Relaxed structures: HfTi3C2N2

A uniaxial stress strained HfTi3C2N2 along [010]. Positive strain is tensile. Indices refer to the conventional cell of the ordered crystal (Pmm2). The atoms and the rest of the lattice relaxed, so that the only stress is the imposed one.

HfTi3C2N2 (Pmm2), -3% uniaxial strain along [010], relaxed in PBEsol (VASP):
{"group": "Pmm2", "cell": {"a": 3.09, "b": 4.188, "c": 6.198}, "sites": [["C", "1b", 0, 0.5, 0.9922], ["C", "1c", 0.5, 0, 0.7479], ["Hf", "1d", 0.5, 0.5, 0.2474], ["N", "1b", 0, 0.5, 0.5048], ["N", "1c", 0.5, 0, 0.2551], ["Ti", "1a", 0, 0, 0.5138], ["Ti", "1a", 0, 0, 0.9878], ["Ti", "1d", 0.5, 0.5, 0.7511]]}

HfTi3C2N2 (Pmm2), -1.5% uniaxial strain along [010], relaxed in PBEsol (VASP):
{"group": "Pmm2", "cell": {"a": 3.082, "b": 4.253, "c": 6.177}, "sites": [["C", "1b", 0, 0.5, 0.9918], ["C", "1c", 0.5, 0, 0.748], ["Hf", "1d", 0.5, 0.5, 0.2479], ["N", "1b", 0, 0.5, 0.5052], ["N", "1c", 0.5, 0, 0.2545], ["Ti", "1a", 0, 0, 0.5128], ["Ti", "1a", 0, 0, 0.9889], ["Ti", "1d", 0.5, 0.5, 0.7509]]}

HfTi3C2N2 (Pmm2), +1.5% uniaxial strain along [010], relaxed in PBEsol (VASP):
{"group": "Pmm2", "cell": {"a": 3.066, "b": 4.382, "c": 6.141}, "sites": [["C", "1b", 0, 0.5, 0.9912], ["C", "1c", 0.5, 0, 0.7482], ["Hf", "1d", 0.5, 0.5, 0.2486], ["N", "1b", 0, 0.5, 0.5058], ["N", "1c", 0.5, 0, 0.2538], ["Ti", "1a", 0, 0, 0.5111], ["Ti", "1a", 0, 0, 0.9906], ["Ti", "1d", 0.5, 0.5, 0.7507]]}

HfTi3C2N2 (Pmm2), +3% uniaxial strain along [010], relaxed in PBEsol (VASP):
{"group": "Pmm2", "cell": {"a": 3.059, "b": 4.447, "c": 6.126}, "sites": [["C", "1b", 0, 0.5, 0.9909], ["C", "1c", 0.5, 0, 0.7483], ["Hf", "1d", 0.5, 0.5, 0.2489], ["N", "1b", 0, 0.5, 0.506], ["N", "1c", 0.5, 0, 0.2536], ["Ti", "1a", 0, 0, 0.5104], ["Ti", "1a", 0, 0, 0.9913], ["Ti", "1d", 0.5, 0.5, 0.7505]]}

HfTi3C2N2 (Pmm2), +3% uniaxial strain along [010], other dimensions held, relaxed in PBEsol (VASP):
{"group": "Pmm2", "cell": {"a": 3.074, "b": 4.447, "c": 6.158}, "sites": [["C", "1b", 0, 0.5, 0.9912], ["C", "1c", 0.5, 0, 0.7483], ["Hf", "1d", 0.5, 0.5, 0.2487], ["N", "1b", 0, 0.5, 0.5056], ["N", "1c", 0.5, 0, 0.2538], ["Ti", "1a", 0, 0, 0.5109], ["Ti", "1a", 0, 0, 0.9908], ["Ti", "1d", 0.5, 0.5, 0.7507]]}
